Relaxed structures: Hf2ZrGeO8

In Hf2ZrGeO8, every O atom was replaced by S or Se. Each began in the structure of Hf2ZrGeO8, and the atoms and the lattice relaxed within its symmetry.

Hf2ZrGeS8 (Cmmm), unstable to distortion according to a learned potential, relaxed in PBEsol (VASP):
{"group": "Cmmm", "cell": {"a": 8.304, "b": 8.447, "c": 7.376}, "sites": [["Ge", "2d", 0, 0, 0.5], ["Hf", "4l", 0, 0.5, 0.2554], ["S", "4i", 0, 0.304, 0], ["S", "4j", 0, 0.2987, 0.5], ["S", "8o", 0.1944, 0, 0.2591], ["Zr", "2a", 0, 0, 0]]}

Hf2ZrGeSe8 (Cmmm), unstable to distortion according to a learned potential, relaxed in PBEsol (VASP):
{"group": "Cmmm", "cell": {"a": 8.804, "b": 8.946, "c": 7.682}, "sites": [["Ge", "2d", 0, 0, 0.5], ["Hf", "4l", 0, 0.5, 0.2562], ["Se", "4i", 0, 0.303, 0], ["Se", "4j", 0, 0.2997, 0.5], ["Se", "8o", 0.199, 0, 0.2492], ["Zr", "2a", 0, 0, 0]]}
